Relaxed structures: NdPt

Films of NdPt with (100) faces were cut to different thicknesses. Each has the bulk's composition, and bare surfaces. The in-plane lattice was held at the bulk's, and all atoms relaxed.

NdPt (Cmcm), spin-polarized, relaxed in PBEsol (our DFT code):
{"group": "Cmcm", "cell": {"a": 3.885, "b": 10.849, "c": 4.341}, "sites": [["Nd", "4c", 0, 0.1365, 0.75], ["Pt", "4c", 0, 0.4112, 0.75]]}

NdPt (Cmcm), spin-polarized, relaxed in r2SCAN (VASP):
{"group": "Cmcm", "cell": {"a": 3.914, "b": 10.989, "c": 4.439}, "sites": [["Nd", "4c", 0, 0.1358, 0.75], ["Pt", "4c", 0, 0.41, 0.75]]}

The (100) surface of NdPt (Cmcm), 5.8 Å film, spin-polarized, relaxed in PBEsol (our DFT code):
12
Lattice="4.3415 0 0 0 10.8492 0 0 0 16.88" pbc="T T F"
Pt 3.256 0.921 6.59
Nd 3.256 3.722 6.615
Nd 1.085 7.128 6.615
Pt 1.085 9.928 6.59
Nd 1.085 1.416 8.44
Pt 1.085 4.455 8.44
Pt 3.256 6.394 8.44
Nd 3.256 9.433 8.44
Pt 3.256 0.921 10.29
Nd 3.256 3.722 10.265
Nd 1.085 7.128 10.265
Pt 1.085 9.928 10.29
